Relaxed structures: Ag5Zn8

A uniaxial stress strained Ag5Zn8 along [111]. Positive strain is tensile. The atoms and the rest of the lattice relaxed, so that the only stress is the imposed one.

Ag5Zn8 (I-43m), relaxed in PBEsol (VASP):
{"group": "I-43m", "cell": {"a": 9.227}, "sites": [["Ag", "8c", 0.1789, 0.1789, 0.8211], ["Ag", "12e", 0, 0, 0.3538], ["Zn", "8c", 0.1102, 0.1102, 0.1102], ["Zn", "24g", 0.0296, 0.3147, 0.3147]]}

Ag5Zn8 (I-43m), -3% uniaxial strain along [111], relaxed in PBEsol (VASP):
{"group": "R3m", "cell": {"a": 13.186, "c": 7.751}, "sites": [["Ag", "3a", 0, 0, 0.6362], ["Ag", "9b", 0.0983, 0.5491, 0.9051], ["Ag", "9b", 0.2146, 0.4292, 0.7853], ["Ag", "9b", 0.2155, 0.431, 0.4308], ["Zn", "3a", 0, 0, 0.2276], ["Zn", "9b", 0.0723, 0.1445, 0.9263], ["Zn", "9b", 0.1038, 0.5519, 0.2685], ["Zn", "9b", 0.1923, 0.0961, 0.4399], ["Zn", "18c", 0.0096, 0.3627, 0.6448]]}

Ag5Zn8 (I-43m), -1.5% uniaxial strain along [111], relaxed in PBEsol (VASP):
{"group": "R3m", "cell": {"a": 13.125, "c": 7.871}, "sites": [["Ag", "3a", 0, 0, 0.6387], ["Ag", "9b", 0.098, 0.549, 0.9042], ["Ag", "9b", 0.2145, 0.4289, 0.7854], ["Ag", "9b", 0.2155, 0.431, 0.4308], ["Zn", "3a", 0, 0, 0.2252], ["Zn", "9b", 0.0729, 0.1457, 0.9265], ["Zn", "9b", 0.1038, 0.5519, 0.2676], ["Zn", "9b", 0.1916, 0.0958, 0.4396], ["Zn", "18c", 0.0092, 0.3623, 0.6456]]}

Ag5Zn8 (I-43m), +1.5% uniaxial strain along [111], relaxed in PBEsol (VASP):
{"group": "R3m", "cell": {"a": 12.974, "c": 8.11}, "sites": [["Ag", "3a", 0, 0, 0.6455], ["Ag", "9b", 0.0967, 0.5484, 0.9007], ["Ag", "9b", 0.2138, 0.4276, 0.7862], ["Ag", "9b", 0.2153, 0.4305, 0.4308], ["Zn", "3a", 0, 0, 0.2161], ["Zn", "9b", 0.0739, 0.1479, 0.9266], ["Zn", "9b", 0.1037, 0.5519, 0.2666], ["Zn", "9b", 0.1881, 0.0941, 0.4387], ["Zn", "18c", 0.0084, 0.3617, 0.6482]]}

Ag5Zn8 (I-43m), +3% uniaxial strain along [111], relaxed in PBEsol (VASP):
{"group": "R3m", "cell": {"a": 12.92, "c": 8.23}, "sites": [["Ag", "3a", 0, 0, 0.6484], ["Ag", "9b", 0.0955, 0.5477, 0.8978], ["Ag", "9b", 0.2134, 0.4268, 0.7864], ["Ag", "9b", 0.215, 0.43, 0.4306], ["Zn", "3a", 0, 0, 0.2114], ["Zn", "9b", 0.0742, 0.1483, 0.9264], ["Zn", "9b", 0.1035, 0.5518, 0.2664], ["Zn", "9b", 0.185, 0.0925, 0.4376], ["Zn", "18c", 0.0077, 0.3619, 0.6507]]}

Ag5Zn8 (I-43m), +3% uniaxial strain along [111], other dimensions held, relaxed in PBEsol (VASP):
{"group": "R3m", "cell": {"a": 13.048, "c": 8.23}, "sites": [["Ag", "3a", 0, 0, 0.6472], ["Ag", "9b", 0.096, 0.548, 0.8989], ["Ag", "9b", 0.2138, 0.4276, 0.7861], ["Ag", "9b", 0.2151, 0.4302, 0.4306], ["Zn", "3a", 0, 0, 0.2135], ["Zn", "9b", 0.0738, 0.1477, 0.9266], ["Zn", "9b", 0.1035, 0.5518, 0.2668], ["Zn", "9b", 0.1865, 0.0932, 0.4382], ["Zn", "18c", 0.008, 0.3618, 0.6497]]}
